Relaxed structures: Al4PBi2Sb

Films of Al4PBi2Sb with (11-20) faces were cut to different thicknesses. Each has the bulk's composition, and bare surfaces. Indices refer to the conventional cell of the ordered crystal (P3m1). The in-plane lattice was held at the bulk's, and all atoms relaxed.

The (11-20) surface of Al4PBi2Sb (P3m1), 4.3 Å film, relaxed in PBE (VASP):
16
Lattice="14.3111 0 0 0 7.5008 0 0 0 15.165" pbc="T T F"
Bi 1.107 3.833 6.041
Bi 11.746 6.274 6.042
Sb 8.101 3.868 6.188
P 4.64 6.013 6.801
Al 3.57 3.988 7.248
Al 14.216 5.996 7.247
Al 10.53 4.137 7.278
Al 6.883 5.894 7.386
Al 6.883 2.144 7.779
Al 3.57 0.238 7.917
Al 10.53 0.387 7.887
Al 14.216 2.246 7.918
P 4.64 2.263 8.363
Sb 8.101 0.117 8.977
Bi 1.107 0.083 9.124
Bi 11.746 2.524 9.123

The (11-20) surface of Al4PBi2Sb (P3m1), 6.5 Å film, relaxed in PBE (VASP):
24
Lattice="14.3111 0 0 0 7.5008 0 0 0 17.33" pbc="T T F"
Bi 1.14 3.515 6.101
Bi 11.632 6.465 6.094
Sb 7.897 3.616 6.228
P 4.544 6.254 6.633
Al 10.41 4.186 6.948
Al 14.207 5.824 6.903
Al 6.798 5.872 7.038
Al 3.632 4.129 7.118
Bi 1.134 0.07 8.665
Sb 8.043 0.125 8.665
P 4.588 2.486 8.665
Bi 11.73 2.453 8.665
Al 7.024 2.728 8.665
Al 0.258 2.765 8.665
Al 10.792 7.253 8.665
Al 3.981 7.408 8.665
Al 3.632 4.129 10.212
Al 6.798 5.872 10.292
Al 10.41 4.186 10.382
Al 14.207 5.824 10.427
P 4.544 6.254 10.696
Sb 7.897 3.616 11.102
Bi 1.14 3.515 11.229
Bi 11.632 6.465 11.236

The (11-20) surface of Al4PBi2Sb (P3m1), 8.7 Å film, relaxed in PBE (VASP):
32
Lattice="14.3111 0 0 0 7.5008 0 0 0 19.4949" pbc="T T F"
Bi 1.153 3.571 5.997
Bi 11.673 6.43 6.019
Sb 7.87 3.665 6.155
P 4.496 6.173 6.872
Al 10.356 4.241 6.956
Al 14.207 5.788 6.979
Al 6.754 5.805 7.205
Al 3.521 4.076 7.32
Al 0.143 2.668 8.43
Al 7.035 2.63 8.52
Al 10.741 7.384 8.479
Bi 11.657 2.506 8.637
Bi 1.107 0.071 8.724
Sb 8.015 0.085 8.717
P 4.609 2.446 8.705
Al 3.94 7.467 8.778
Al 3.94 3.717 10.717
Bi 1.107 3.821 10.771
Sb 8.015 3.836 10.778
P 4.609 6.196 10.79
Bi 11.657 6.256 10.858
Al 10.741 3.634 11.016
Al 7.035 6.38 10.975
Al 0.143 6.418 11.065
Al 3.521 0.326 12.175
Al 6.754 2.055 12.29
Al 10.356 0.491 12.539
Al 14.207 2.038 12.516
P 4.496 2.423 12.623
Sb 7.87 7.415 13.34
Bi 11.673 2.679 13.476
Bi 1.153 7.321 13.497

The (11-20) surface of Al4PBi2Sb (P3m1), 10.8 Å film, relaxed in PBE (VASP):
40
Lattice="14.3111 0 0 0 7.5008 0 0 0 21.6599" pbc="T T F"
Bi 11.643 6.431 6.001
Bi 1.171 3.53 6.05
Sb 7.827 3.631 6.2
Al 10.333 4.231 6.914
Al 14.194 5.776 6.905
P 4.468 6.168 6.928
Al 6.729 5.798 7.19
Al 3.498 4.084 7.419
Bi 11.659 2.491 8.55
Al 0.146 2.657 8.481
Al 10.718 7.385 8.462
Bi 1.105 0.07 8.586
Sb 8.004 0.105 8.637
Al 6.986 2.627 8.581
P 4.573 2.445 8.84
Al 3.905 7.459 8.839
Al 10.671 3.715 10.83
Bi 1.14 3.782 10.83
Al 3.973 3.76 10.83
Sb 7.954 3.788 10.83
Al 0.1 6.332 10.83
P 4.606 6.252 10.83
Al 7.036 6.333 10.83
Bi 11.636 6.281 10.83
P 4.573 2.445 12.82
Al 3.905 7.459 12.821
Sb 8.004 0.105 13.023
Bi 1.105 0.07 13.074
Bi 11.659 2.491 13.11
Al 6.986 2.627 13.079
Al 0.146 2.657 13.179
Al 10.718 7.385 13.197
Al 3.498 4.084 14.241
Al 6.729 5.798 14.47
Al 10.333 4.231 14.746
P 4.468 6.168 14.732
Al 14.194 5.776 14.755
Sb 7.827 3.631 15.46
Bi 1.171 3.53 15.609
Bi 11.643 6.431 15.659
